Relaxed structures: HfSnSi2O8

In HfSnSi2O8, one Si atom in 6 (site 2 of 2) was replaced by Al, Ga or Sb. All runs used one cell of 36 atoms, in which the atoms and the lattice relaxed.

Al substituting for Si (site 2 of 2) in HfSnSi2O8 (I-4m2), 1 in 6, spin-polarized, relaxed in PBEsol (VASP):
{"group": "I-4m2", "cell": {"a": 6.537, "c": 18.252}, "sites": [["Al", "2a", 0, 0, 0], ["Hf", "2b", 0, 0, 0.5], ["Hf", "4e", 0, 0, 0.1661], ["O", "8i", 0, 0.1831, 0.3944], ["O", "8i", 0, 0.1845, 0.7282], ["O", "8i", 0, 0.1915, 0.0666], ["O", "8i", 0, 0.3115, 0.1921], ["O", "8i", 0, 0.3121, 0.5238], ["O", "8i", 0, 0.3143, 0.8567], ["Si", "2c", 0, 0.5, 0.25], ["Si", "4e", 0, 0, 0.333], ["Si", "4f", 0, 0.5, 0.5829], ["Sn", "2d", 0, 0.5, 0.75], ["Sn", "4f", 0, 0.5, 0.0853]]}

Ga substituting for Si (site 2 of 2) in HfSnSi2O8 (I-4m2), 1 in 6, relaxed in PBEsol (VASP):
{"group": "I-4m2", "cell": {"a": 6.541, "c": 18.361}, "sites": [["Ga", "2d", 0, 0.5, 0.75], ["Hf", "2c", 0, 0.5, 0.25], ["Hf", "4f", 0, 0.5, 0.5821], ["O", "8i", 0, 0.1853, 0.6064], ["O", "8i", 0, 0.1874, 0.2738], ["O", "8i", 0, 0.1888, 0.943], ["O", "8i", 0, 0.3069, 0.8205], ["O", "8i", 0, 0.3157, 0.4779], ["O", "8i", 0, 0.317, 0.1445], ["Si", "2a", 0, 0, 0], ["Si", "4e", 0, 0, 0.3331], ["Si", "4f", 0, 0.5, 0.0833], ["Sn", "2b", 0, 0, 0.5], ["Sn", "4e", 0, 0, 0.1645]]}

Sb substituting for Si (site 2 of 2) in HfSnSi2O8 (I-4m2), 1 in 6, spin-polarized, relaxed in PBEsol (VASP):
36
Lattice="6.5532 -0.04 0.0281 -0.04 6.5532 -0.0281 -3.217 -3.2962 9.2324" pbc="T T T"
Si 3.178 3.285 0.024
O 4.42 -0.083 0.341
O 1.975 0.01 0.517
O 4.401 3.345 1.119
O 2.011 3.275 1.189
Si 3.271 -0.03 1.524
Sn -0.065 3.447 1.504
O -0.348 1.431 1.583
O -0.11 5.461 1.812
O 3.296 1.21 2.608
O 3.283 5.329 2.645
Sb 0.37 0.349 3.076
Hf 3.274 3.253 3.076
O -1.203 3.302 3.479
O 1.231 3.274 3.545
O -1.071 -0.091 4.312
O 1.452 -0.369 4.57
Sn 3.468 -0.086 4.648
Si -0.009 3.25 4.628
O 3.296 1.989 4.964
O 3.367 4.38 5.033
O 0.031 1.954 5.636
O -0.062 4.399 5.811
Si 3.306 3.156 6.129
Hf 0.038 -0.065 6.26
O -2.087 0.041 6.525
O 1.961 0.055 6.838
O -2.064 3.107 7.247
O 2.075 3.137 7.229
Si 3.294 -0.063 7.706
Sn -0.009 3.227 7.678
O -0.129 1.172 8.109
O -0.059 -1.242 8.156
O 3.412 -1.396 8.575
O 3.358 1.109 8.86
Hf 3.252 3.234 9.124
